Crystal record: GaSc4N5 (R3m)

GaSc4N5 was built from GaAl4N5 (R3m; itself made from AlN by substitution) by replacing Al by Sc.

Quantum ESPRESSO relaxed the cell in PBE, with GBRV 1.5 ultrasoft PBE pseudopotentials, cutoffs of 50 Ry for the orbitals and 400 Ry for the density, and Gaussian smearing of 0.02 eV. That geometry also served for optB86b-vdW (VASP). A copy was also relaxed with the machine-learned potential PET-OMat-S.

Computing times, on virtual CPUs of a shared server
Method | k-points | One run
PBE (Quantum ESPRESSO) | 8×8×8 | 3.6 min on 8 CPUs
optB86b-vdW (VASP) | 8×8×8 | not given
PET-OMat-S | n/a | under 1 s on 1 CPU
One run is the wall time to compute the 10-atom cell from scratch, at fixed geometry with those k-points, plus any analysis of its bands, orbitals and charges, which differs between methods.

The crystal is trigonal (R3m). Its primitive cell in extended XYZ format, in Å:
10
Lattice="-3.4092 0 0 1.7046 -2.9525 0 1.7046 0.9842 13.9518" pbc="T T T"
N 1.705 -0.984 13.359
N 0 0 10.518
N 0 -1.968 7.666
N -1.705 -0.984 4.815
N 0 0 2.003
Sc 1.705 -0.984 11.238
Sc 0 0 8.397
Sc 0 -1.968 5.545
Sc -1.705 -0.984 2.697
Ga 0 0 0.033

Sc has 4 N at 2.09 to 2.12 Å; Ga has 4 N at 1.97 to 2.07 Å.

At 0 K, PET-OMat-S finds no imaginary vibration in a supercell of 40 atoms.

Property | Method and value
Band gap (eV) | PBE gives 2.39, optB86b-vdW gives 2.36
Formation energy (eV/atom) | PBE gives −1.357, PET-OMat-S gives −1.401
Volume per atom (Å³) | PBE gives 14.04, PET-OMat-S gives 14.11
Bulk modulus (GPa) | PET-OMat-S gives 139
Harmonic-mean electron mass (m_e) | optB86b-vdW gives 0.305

In PBE the gap is nearly direct; the valence edge is mainly N p; the conduction edge is mainly N s and Ga s. mBJ in the program VASP has no result, as it failed a test of convergence.